Ca4VMn2O10 (I4/mmm)

The starting structure is that of Sr4V3O10 (I4/mmm), with the V on one of its sites replaced by Mn, and Sr replaced by Ca.

VASP relaxed the atoms and the lattice in PBE+U, with PBE PAW potentials (O, Ca_pv, V_pv, Mn_pv), a 520 eV cutoff, Gaussian smearing of 0.05 eV, U = 3.25 eV on V d, U = 3.9 eV on Mn d and 6×6×6 k-points along the computed cell's own vectors. r2SCAN was run once at that geometry, with no U, from the same starting spins. The spins are collinear and spin–orbit coupling is left out, so no moment has an orbital part. An atom's moment is the part within a sphere round it, so the atoms' moments needn't add up to the cell's. In a test, such moments on V to Ni lay typically 0.2 to 0.4 μB from measured ordered moments. In a test, a search of spin orders like the one below ended with antiparallel spins for three in four known antiferromagnets, and with parallel ones for seven in eight ferromagnets.

Computing times, on virtual CPUs of a shared Intel Xeon server
Method | k-points | Work | Runs | Total CPU time
PBE+U (VASP) | 6×6×6 | 1 cell of 17 atoms, relaxed | 5 | 2.9 h
r2SCAN (VASP) | 6×6×6 | 1 cell of 17 atoms, fixed geometry | 1 | 54 min
A total includes any relaxation, mostly from another method's geometry, and further runs for band edges, spin states, other properties or references, whose cells and meshes can differ.

A machine-learned potential finds that the relaxed structure, once disturbed, distorts and gains about 18 meV per atom or more. In a metal, r2SCAN tends to overstate moments. The PBE+U formation energy is against the pure elements, each relaxed by the same method but with no U on V or Mn. It includes the fitted corrections of Wang et al. (2021) that the Materials Project uses: −0.687 eV for each O, −1.700 eV for each V and −1.668 eV for each Mn. In a test on known compounds, such values lay typically 0.05 eV per atom from measured enthalpies, and over 0.18 in one case of ten. It doesn't show whether the crystal is stable against other compounds.

The crystal is tetragonal, I4/mmm (No. 139), with a = 3.835 Å, c = 26.805 Å. These and the sites are of the conventional cell, and the computed one has 17 atoms.

Element | Site | Position | Spin moment in PBE+U (μB) | Spin moment in r2SCAN (μB)
O | 4e | 0, 0, 0.2135 | −0.03 | 0.02
O | 8g | 0, 1/2, 0.1392 | −0.03 | 0.02
O | 4e | 0, 0, 0.0689 | −0.04 | −0.02
O | 4c | 0, 1/2, 0 | −0.02 | 0.00
Ca | 4e | 0, 0, 0.2976 | 0.00 | 0.00
Ca | 4e | 0, 0, 0.4253 | 0.01 | 0.01
V | 2a | 0, 0, 0 | 0.31 | 0.16
Mn | 4e | 0, 0, 0.1433 | 3.37 | 3.13

Net spin moment of the 17-atom cell: PBE+U gives 6.94 μB, r2SCAN gives 6.76 μB
Formation energy: PBE+U gives −2.728 eV/atom
Volume: PBE+U gives 11.60 Å³ per atom

In PBE+U the state given has parallel spins, and no gap or one of under 0.1 eV. Its spins started with sizes of 3 μB on V and 5 μB on Mn. The crystal was first relaxed from a start with parallel spins, and one other pattern of signs was then tried at that geometry. The first state is the one given. The other had antiparallel spins that cancel, and lay 17 meV per atom of Mn above it. An order that wasn't tried may lie lower. The relaxation kept the symmetry of the atoms and their starting spins. Any distortions of under 0.02 Å were then averaged out.